Computed properties of Ba2MgSi (Amm2)

Ba2MgSi was modelled from Ba2AlSi (Amm2) by replacing Al by Mg.

Method
Our DFT code relaxed the cell in r2SCAN, with our DFT code's soft PAW datasets, plane waves to 500 eV, Gaussian smearing of 0.1 eV. A copy was also relaxed with PBEsol (our DFT code), the machine-learned potential SevenNet-0 and vdW-DF2 (VASP).

Computing times, on virtual CPUs of a shared AMD EPYC server
Method | k-points | One run
r2SCAN (our DFT code) | 8×8×8 | 68 s on 1 CPU
PBEsol (our DFT code) | 8×8×8 | 45 s on 1 CPU
vdW-DF2 (VASP) | 8×8×8 | not given
LAK (VASP) | 8×8×8 | not given
HSE06 (VASP) | 8×8×8 | not given
SevenNet-0 | n/a | under 1 s on 1 CPU
One run is the wall time to compute the 4-atom cell from scratch, at fixed geometry with those k-points, plus any analysis of its bands, orbitals and charges, which differs between methods. HSE06 (VASP) takes its exact exchange from every second k-point along each axis.

vdW-DF2 is the second nonlocal van der Waals functional, made for molecules.

Properties
Property | r2SCAN | PBEsol | SevenNet-0 | vdW-DF2
Formation energy (eV/atom) | −0.254 | −0.207 | −0.318 | −0.240
Volume per atom (Å³) | 37.61 | 35.51 | 37.64 | 39.17
Bulk modulus (GPa) | n/a | 23 | 27 | n/a
Shear modulus (GPa) | n/a | 12 | 11 | n/a
Debye temperature from elasticity (K) | n/a | 176 | 173 | n/a
Highest TO phonon at Γ (cm⁻¹) | n/a | 275 | 229 | n/a

It has no band gap in r2SCAN.

Stability
At 0 K, PBEsol finds no imaginary vibration at the zone centre, though SevenNet-0 finds it unstable, with imaginary vibration in a supercell of 32 atoms (down to 47i cm⁻¹).

Structure
The crystal is orthorhombic (Amm2). Its primitive cell in fractional coordinates:
a, b, c = 4.71, 6.808, 6.808 Å; α, β, γ = 43.55°, 90°, 90°
Mg 0 0.3125 0.3125
Si 0.5 0.4223 0.4223
Ba 0 0.9975 0.9975
Ba 0.5 0.7116 0.7116